PtCu3Al8 (C222)

The starting structure is that of Al2Cu (I4/mcm), with 1/4 of the Cu replaced by Pt in one ordered arrangement.

We optimised the atoms and lattice with plane-wave PBEsol in VASP, keeping the symmetry. For comparison we relaxed it with the machine-learned potential PET-OMAD-S.

Computing times, on virtual CPUs of a shared server
Method | k-points | One run
PBEsol (VASP) | 8×8×4 | 3.5 min on 2 CPUs
PET-OMAD-S | n/a | under 1 s on 1 CPU
One run is the wall time to compute the 12-atom cell from scratch, at fixed geometry with those k-points, plus any analysis of its bands, orbitals and charges, which differs between methods.

The density of states is a broadened average over interpolated bands, and can be 20% or more from the value at the Fermi level itself. The k-mesh alone can make changes of about 3% in the density of states, so its trend here is hardly resolved.

The crystal is orthorhombic (C222). Its primitive cell in fractional coordinates:
a, b, c = 4.9, 4.9, 8.593 Å; α, β, γ = 90°, 90°, 119.9°
Al 0.6577 0.8397 0.7532
Al 0 0.5 0.5973
Al 0 0.5 0.9108
Al 0.3423 0.1603 0.7532
Al 0.1603 0.3423 0.2468
Al 0.5 0 0.0892
Al 0.5 0 0.4027
Al 0.8397 0.6577 0.2468
Cu 0.5 0.5 0
Cu 0 0 0
Cu 0 0 0.5
Pt 0.5 0.5 0.5

Method | Formation energy (eV/atom) | Volume per atom (Å³) | Bulk modulus (GPa) | Density of states within 0.4 eV of E_F (states/eV per atom)
PBEsol | −0.316 | 14.91 | n/a | 0.37
PET-OMAD-S | −0.311 | 14.87 | 110 | n/a

It has no band gap in PBEsol. The force field EAM disagrees on the volume per atom, giving 16.02 Å³.

At 0 K, PET-OMAD-S finds no imaginary vibration in a supercell of 48 atoms.